Relaxed structures: Ga2AlAs3

Films of Ga2AlAs3 with (010) faces were cut to different thicknesses. Each has the bulk's composition, and bare surfaces. Indices refer to the conventional cell of the ordered crystal (Imm2). On the cubic axes of the simpler crystal in which Al and Ga aren't told apart, (010) is of the type {110}. The in-plane lattice was held at the bulk's, and all atoms relaxed.

The (010) surface of Ga2AlAs3 (Imm2), 6.0 Å film, relaxed in PBEsol (GPAW):
6
Lattice="4.0277 0 0 0 5.6807 0 0 0 17.0257" pbc="T T F"
As 2.014 1.449 6.272
Ga 0 0.223 6.906
Al 2.014 2.569 8.513
As 0 4.029 8.513
Ga 0 0.223 10.119
As 2.014 1.449 10.754

The (010) surface of Ga2AlAs3 (Imm2), 12.1 Å film, relaxed in PBEsol (GPAW):
12
Lattice="4.0277 0 0 0 5.6807 0 0 0 23.0598" pbc="T T F"
As 2.014 1.496 6.265
Ga 0 0.332 7.007
Al 2.014 2.725 8.406
As 0 4.136 8.557
As 2.014 1.343 10.47
Ga 0 5.591 10.575
Ga 2.014 2.75 12.485
As 0 4.184 12.59
As 2.014 1.295 14.503
Al 0 5.565 14.654
Ga 2.014 3.172 16.053
As 0 4.336 16.795

The (010) surface of Ga2AlAs3 (Imm2), 18.1 Å film, relaxed in PBEsol (GPAW):
18
Lattice="4.0277 0 0 0 5.6807 0 0 0 29.094" pbc="T T F"
As 2.014 1.53 6.27
Ga 0 0.361 7
Al 2.014 2.749 8.418
As 0 4.162 8.544
As 2.014 1.376 10.49
Ga 0 5.623 10.552
Ga 2.014 2.775 12.52
As 0 4.199 12.552
As 2.014 1.361 14.547
Al 0 5.633 14.547
As 0 4.199 16.542
Ga 2.014 2.775 16.574
Ga 0 5.623 18.542
As 2.014 1.376 18.604
As 0 4.162 20.55
Al 2.014 2.749 20.676
Ga 0 0.361 22.094
As 2.014 1.53 22.824
